Relaxed structures: V6WGe

One point defect at a time was put into V6WGe: W-on-V antisite; V-on-Ge antisite; W vacancy. The perfect cell has 32 atoms. Its lattice was held, and the atoms relaxed.

A neutral W-on-V antisite in V6WGe (Pm-3), 32-atom cell, relaxed in r2SCAN:
{"group": "Imm2", "cell": {"a": 9.573, "b": 9.573, "c": 9.573}, "sites": [["Ge", "4d", 0, 0.2506, 0.9998], ["Ge", "4d", 0, 0.2522, 0.498], ["V", "2a", 0, 0, 0.1267], ["V", "2a", 0, 0, 0.3694], ["V", "2a", 0, 0, 0.8801], ["V", "2b", 0, 0.5, 0.1253], ["V", "2b", 0, 0.5, 0.3731], ["V", "2b", 0, 0.5, 0.6271], ["V", "2b", 0, 0.5, 0.8736], ["V", "8e", 0.1263, 0.2498, 0.7495], ["V", "8e", 0.1269, 0.2503, 0.2494], ["V", "8e", 0.2497, 0.124, 0.0006], ["V", "8e", 0.2498, 0.3767, 0.9999], ["W", "2a", 0, 0, 0.6267], ["W", "4c", 0.2472, 0.5, 0.2523], ["W", "4c", 0.2494, 0.5, 0.7501]]}

A neutral W-on-V antisite in V6WGe (Pm-3), 32-atom cell, relaxed in PBEsol:
{"group": "Imm2", "cell": {"a": 9.508, "b": 9.508, "c": 9.508}, "sites": [["Ge", "4d", 0, 0.2506, 0.9999], ["Ge", "4d", 0, 0.2524, 0.4979], ["V", "2a", 0, 0, 0.1262], ["V", "2a", 0, 0, 0.3693], ["V", "2a", 0, 0, 0.881], ["V", "2b", 0, 0.5, 0.1247], ["V", "2b", 0, 0.5, 0.3735], ["V", "2b", 0, 0.5, 0.6267], ["V", "2b", 0, 0.5, 0.8742], ["V", "8e", 0.126, 0.2498, 0.7496], ["V", "8e", 0.1266, 0.2503, 0.2494], ["V", "8e", 0.2498, 0.1243, 0.0007], ["V", "8e", 0.2498, 0.3762, 0.9998], ["W", "2a", 0, 0, 0.6264], ["W", "4c", 0.2472, 0.5, 0.2523], ["W", "4c", 0.2493, 0.5, 0.75]]}

A neutral V-on-Ge antisite in V6WGe (Pm-3), 32-atom cell, relaxed in r2SCAN:
{"group": "Im-3", "cell": {"a": 9.573}, "sites": [["Ge", "6b", 0, 0, 0.5], ["V", "2a", 0, 0, 0], ["V", "24g", 0, 0.2496, 0.3752], ["V", "24g", 0, 0.2501, 0.1252], ["W", "8c", 0.25, 0.25, 0.25]]}

A neutral V-on-Ge antisite in V6WGe (Pm-3), 32-atom cell, relaxed in PBEsol:
{"group": "Im-3", "cell": {"a": 9.508}, "sites": [["Ge", "6b", 0, 0, 0.5], ["V", "2a", 0, 0, 0], ["V", "24g", 0, 0.2495, 0.3754], ["V", "24g", 0, 0.2499, 0.125], ["W", "8c", 0.25, 0.25, 0.25]]}

A neutral W vacancy in V6WGe (Pm-3), 32-atom cell, relaxed in r2SCAN:
{"group": "Im-3", "cell": {"a": 9.573}, "sites": [["Ge", "8c", 0.25, 0.25, 0.25], ["V", "24g", 0, 0.1201, 0.2494], ["V", "24g", 0, 0.3733, 0.2528], ["W", "6b", 0, 0, 0.5]]}

A neutral W vacancy in V6WGe (Pm-3), 32-atom cell, relaxed in PBEsol:
{"group": "Im-3", "cell": {"a": 9.508}, "sites": [["Ge", "8c", 0.25, 0.25, 0.25], ["V", "24g", 0, 0.1202, 0.2488], ["V", "24g", 0, 0.3733, 0.2524], ["W", "6b", 0, 0, 0.5]]}
